Computed properties of TiPdZnAl (F-43m)

The starting structure is a calculated one from the Alexandria database (agm001293045).

Our DFT code relaxed the cell in r2SCAN, with our DFT code's soft PAW datasets, plane waves to 500 eV, Gaussian smearing of 0.1 eV. A copy was also relaxed with the hybrid HSE06 (our DFT code).

Computing times, on virtual CPUs of a shared AMD EPYC server
Method | k-points | One run
r2SCAN (our DFT code) | 11×11×11 | 26 s on 1 CPU
OFR2 (VASP) | 11×11×11 | not given
r2SCAN+SOC (our DFT code) | 11×11×11 | 36 s on 1 CPU
HSE06 (our DFT code) | 9×9×9 | 27 s on 4 CPUs
HSE03+SOC (our DFT code) | 9×9×9 | 78 s on 12 CPUs
PBEsol+DMFT (w2dynamics) | 16×16×16 | not given
One run is the wall time to compute the 4-atom cell from scratch, at fixed geometry with those k-points, plus any analysis of its bands, orbitals and charges, which differs between methods. DMFT's k-points and times are for primitive cells, which can have fewer atoms, and one run covers its bands and all the iterations of its loop.

The plasma energy is the unscreened one, from the bands' slopes on the Fermi surface, which was sampled on a fine grid of its own, and not on the k-mesh. It is not the plasmon's energy, which is shifted by transitions between bands. Among metals that have been measured, Drude fits to optical data mostly come within 10% of such values for simple and noble metals. They are up to about 40% lower for transition metals and their compounds, and lower still for strongly correlated ones. The product ρλ of resistivity and mean free path follows from the Fermi surface alone, which was sampled on a fine grid of its own, and not on the k-mesh. It assumes one mean free path λ for all electrons, and gives neither ρ nor λ by itself. The smaller it is, the less resistivity a thin film's or wire's surfaces add. As a guide to real films it is rough: among metals that have been measured, fits to resistivity against thickness match it for some, and are larger for most, at times tenfold. HSE06 tends to make a metal's bands too wide and its moments too large, so a GGA is often nearer to measurement.

Property | r2SCAN | HSE06
Formation energy (eV/atom) | −0.535 | −0.568
Volume per atom (Å³) | 14.83 | 14.91
Drude plasma energy (mean over directions), in eV | 4.41 | n/a
Resistivity times mean free path, ρλ (mean over directions), in 10⁻¹⁶ Ω m² | 12.8 | n/a

It has no band gap in r2SCAN, and the states at the Fermi level are mainly Ti d. It has none in HSE06 or HSE03+SOC either. Dynamical mean-field theory (PBEsol+DMFT in w2dynamics; U = 5.1 eV and J = 0.7 eV on Pd d; U = 3.7 eV and J = 0.57 eV on Ti d) describes the paramagnet at 600 K. Such results depend on U and J. The paramagnet is a Fermi liquid. It has a mass enhancement of 1.2 and no large unscreened d moment.

At 0 K, PBEsol in our DFT code finds an imaginary vibration in a supercell of 256 atoms, which may only come from too few k-points, though HSE06 finds no imaginary vibration at the zone centre.

data_TiPdZnAl
_symmetry_space_group_name_H-M 'F-43m'
_symmetry_Int_Tables_number 216
_cell_length_a 6.192
_cell_length_b 6.192
_cell_length_c 6.192
_cell_angle_alpha 90
_cell_angle_beta 90
_cell_angle_gamma 90
loop_
_atom_site_label
_atom_site_fract_x
_atom_site_fract_y
_atom_site_fract_z
Al1 0 0 0.5
Ti1 0 0 0
Zn1 0.25 0.25 0.75
Pd1 0.25 0.25 0.25